Relaxed structures: CuAl5

In CuAl5, one Al atom in 20 (site 3 of 3) was replaced by Ge or Pb. All runs used one cell of 24 atoms, in which the atoms and the lattice relaxed.

Ge substituting for Al (site 3 of 3) in CuAl5 (P-3m1), 1 in 20, relaxed in r2SCAN (VASP):
{"group": "P3m1", "cell": {"a": 5.631, "c": 13.206}, "sites": [["Al", "1a", 0, 0, 0.1746], ["Al", "1b", "1/3", "2/3", 0], ["Al", "1c", "2/3", "1/3", 0.3469], ["Al", "1c", "2/3", "1/3", 0.8251], ["Al", "3d", 0.0004, 0.5002, 0.6517], ["Al", "3d", 0.0005, 0.5002, 0.1741], ["Al", "3d", 0.167, 0.3339, 0.3488], ["Al", "3d", 0.1674, 0.3349, 0.8273], ["Al", "3d", 0.3341, 0.167, 0], ["Cu", "1b", "1/3", "2/3", 0.5012], ["Cu", "3d", 0.3405, 0.1703, 0.4984], ["Ge", "1a", 0, 0, 0.6514]]}

Ge substituting for Al (site 3 of 3) in CuAl5 (P-3m1), 1 in 20, relaxed in PBEsol (VASP):
{"group": "P3m1", "cell": {"a": 5.659, "c": 13.234}, "sites": [["Al", "1a", 0, 0, 0.1759], ["Al", "1b", "1/3", "2/3", 0.9997], ["Al", "1c", "2/3", "1/3", 0.3487], ["Al", "1c", "2/3", "1/3", 0.8238], ["Al", "3d", 0.0004, 0.5002, 0.6502], ["Al", "3d", 0.0006, 0.5003, 0.1752], ["Al", "3d", 0.1669, 0.3338, 0.3506], ["Al", "3d", 0.1672, 0.3345, 0.826], ["Al", "3d", 0.3341, 0.167, 0.9999], ["Cu", "1b", "1/3", "2/3", 0.5011], ["Cu", "3d", 0.34, 0.17, 0.4987], ["Ge", "1a", 0, 0, 0.6491]]}

Pb substituting for Al (site 3 of 3) in CuAl5 (P-3m1), 1 in 20, relaxed in r2SCAN (VASP):
{"group": "P3m1", "cell": {"a": 5.727, "c": 13.29}, "sites": [["Al", "1a", 0, 0, 0.1749], ["Al", "1b", "1/3", "2/3", 0.0055], ["Al", "1c", "2/3", "1/3", 0.3383], ["Al", "1c", "2/3", "1/3", 0.8267], ["Al", "3d", 0.0003, 0.5002, 0.6515], ["Al", "3d", 0.0022, 0.5011, 0.1741], ["Al", "3d", 0.1672, 0.3344, 0.348], ["Al", "3d", 0.1706, 0.3411, 0.8355], ["Al", "3d", 0.3355, 0.1677, 0.0036], ["Cu", "1b", "1/3", "2/3", 0.5006], ["Cu", "3d", 0.3668, 0.1834, 0.49], ["Pb", "1a", 0, 0, 0.6457]]}

Pb substituting for Al (site 3 of 3) in CuAl5 (P-3m1), 1 in 20, relaxed in PBEsol (VASP):
{"group": "P3m1", "cell": {"a": 5.761, "c": 13.297}, "sites": [["Al", "1a", 0, 0, 0.1761], ["Al", "1b", "1/3", "2/3", 0.0054], ["Al", "1c", "2/3", "1/3", 0.3388], ["Al", "1c", "2/3", "1/3", 0.8255], ["Al", "3d", 0.0004, 0.5002, 0.6499], ["Al", "3d", 0.003, 0.5015, 0.175], ["Al", "3d", 0.167, 0.3339, 0.35], ["Al", "3d", 0.1702, 0.3404, 0.8344], ["Al", "3d", 0.3356, 0.1678, 0.0038], ["Cu", "1b", "1/3", "2/3", 0.5004], ["Cu", "3d", 0.3694, 0.1847, 0.4903], ["Pb", "1a", 0, 0, 0.6435]]}
